Ni2CuIn (Fm-3m)

Ni2CuIn was modelled from Ni2CuIn (I4/mmm) by relaxing it anew from a structure of space group Fm-3m.

Our DFT code relaxed the cell in r2SCAN, with our DFT code's soft PAW datasets, plane waves to 500 eV, Gaussian smearing of 0.1 eV. A copy was also relaxed with PBEsol (our DFT code).

Computing times, on virtual CPUs of a shared AMD EPYC server
Method | k-points | One run
r2SCAN (our DFT code) | 10×10×10 | 22 s on 1 CPU
PBEsol (our DFT code) | 10×10×10 | 14 s on 1 CPU
MS-B86bl (VASP) | 10×10×10 | not given
SCAN (VASP) | 10×10×10 | not given
HSE06 (our DFT code) | 8×8×8 | 45 s on 2 CPUs
RPA@r2SCAN (VASP) | n/a | not given
One run is the wall time to compute the 4-atom cell from scratch, at fixed geometry with those k-points, plus any analysis of its bands, orbitals and charges, which differs between methods. The RPA's time for a cell covers about twenty starts of its program, on the primitive cell and several k-meshes, which count as one run.

A machine-learned potential finds that this structure, once disturbed, distorts and gains at least 25 meV per atom. The properties listed below are for a state with no moment on Ni. The plasma energy is the unscreened one, from the bands' slopes on the Fermi surface, which was sampled on a fine grid of its own, and not on the k-mesh. It is not the plasmon's energy, which is shifted by transitions between bands. Among metals that have been measured, Drude fits to optical data mostly come within 10% of such values for simple and noble metals. They are up to about 40% lower for transition metals and their compounds, and lower still for strongly correlated ones. The product ρλ of resistivity and mean free path follows from the Fermi surface alone, which was sampled on a fine grid of its own, and not on the k-mesh. It assumes one mean free path λ for all electrons, and gives neither ρ nor λ by itself. The smaller it is, the less resistivity a thin film's or wire's surfaces add. As a guide to real films it is rough: among metals that have been measured, fits to resistivity against thickness match it for some, and are larger for most, at times tenfold.

The crystal is cubic (Fm-3m). Its primitive cell in extended XYZ format, in Å:
4
Lattice="0 2.9565 2.9565 2.9565 0 2.9565 2.9565 2.9565 0" pbc="T T T"
Ni 1.478 1.478 1.478
Ni 4.435 4.435 4.435
Cu 0 0 0
In 2.957 2.957 2.957

Property | r2SCAN | PBEsol
Formation energy (eV/atom) | −0.043 | −0.066
Volume per atom (Å³) | 12.92 | 12.78
Drude plasma energy (mean over directions), in eV | 6.16 | 6.14
Resistivity times mean free path, ρλ (mean over directions), in 10⁻¹⁶ Ω m² | 7.6 | 7.5

It has no band gap in r2SCAN, and the states at the Fermi level are mainly Ni d. It has none in HSE06 either.

At 0 K, PBEsol finds it unstable against strain, though PBEsol in the program GPAW finds no imaginary vibration at the zone centre. In r2SCAN another structure, of space group I4/mmm, lies 21 meV/atom lower. The RPA's numerical error is about 5 meV per atom in a crystal with a clear gap and 15 in one without, or at times three times that, so it doesn't resolve smaller differences. Its formation energies count from magnetic elements whose own energies can be 0.1 to 0.2 eV per atom off. In RPA@r2SCAN (VASP), at the r2SCAN geometry, this crystal's formation energy from the elements is −0.085 eV/atom, and another structure, of space group I4/mmm, lies 17 meV/atom lower.